Relaxed structures: BaFeCoP2

The Fe and Co atoms of BaFeCoP2 were arranged in different patterns on the sites that they share. All patterns used one cell of 15 atoms with 6 of these sites, and the atoms and the lattice relaxed.

BaFeCoP2 (F222), relaxed in PBEsol:
{"group": "F222", "cell": {"a": 5.255, "b": 12.371, "c": 15.769}, "sites": [["Ba", "4d", 0.25, 0.25, 0.75], ["Ba", "8h", 0.25, 0.25, 0.0831], ["Co", "4b", 0, 0, 0.5], ["Co", "8g", 0, 0, 0.3341], ["Fe", "4a", 0, 0, 0], ["Fe", "8g", 0, 0, 0.1675], ["P", "8i", 0.25, 0.0923, 0.25], ["P", "16k", 0.2456, 0.0922, 0.9166]]}

BaFeCoP2 (C2), relaxed in PBEsol:
{"group": "C2", "cell": {"a": 5.265, "b": 15.772, "c": 6.714, "beta": 113.08}, "sites": [["Ba", "2a", 0, 0.0001, 0], ["Ba", "2a", 0, 0.3333, 0], ["Ba", "2a", 0, 0.6665, 0], ["Co", "2b", 0, 0.2501, 0.5], ["Co", "2b", 0, 0.5838, 0.5], ["Co", "2b", 0, 0.7494, 0.5], ["Fe", "2b", 0, 0.0837, 0.5], ["Fe", "2b", 0, 0.4169, 0.5], ["Fe", "2b", 0, 0.9161, 0.5], ["P", "4c", 0.1554, 0.1659, 0.3152], ["P", "4c", 0.1582, 0.8348, 0.3157], ["P", "4c", 0.1601, 0.4993, 0.316]]}
